Relaxed structures: HfGeSi4N8

In HfGeSi4N8, every Ge atom was replaced by C, Ti, Zr or Pb. Each began in the structure of HfGeSi4N8, and the atoms and the lattice relaxed within its symmetry.

HfPbSi4N8 (Pm), held on the lattice of HfGeSi4N8, relaxed in PBEsol:
{"group": "Pm", "cell": {"a": 7.803, "b": 3.015, "c": 7.827, "beta": 117.23}, "sites": [["Hf", "1b", 0.5948, 0.5, 0.853], ["N", "1a", 0.2964, 0, 0.2991], ["N", "1a", 0.6818, 0, 0.3352], ["N", "1a", 0.7308, 0, 0.016], ["N", "1a", 0.9561, 0, 0.7513], ["N", "1b", 0.3246, 0.5, 0.6325], ["N", "1b", 0.3936, 0.5, 0.0388], ["N", "1b", 0.6409, 0.5, 0.6138], ["N", "1b", 0.9914, 0.5, 0.3251], ["Pb", "1b", 0.1329, 0.5, 0.7461], ["Si", "1a", 0.4367, 0, 0.173], ["Si", "1a", 0.7223, 0, 0.5703], ["Si", "1a", 0.8568, 0, 0.2581], ["Si", "1b", 0.2408, 0.5, 0.3878]]}
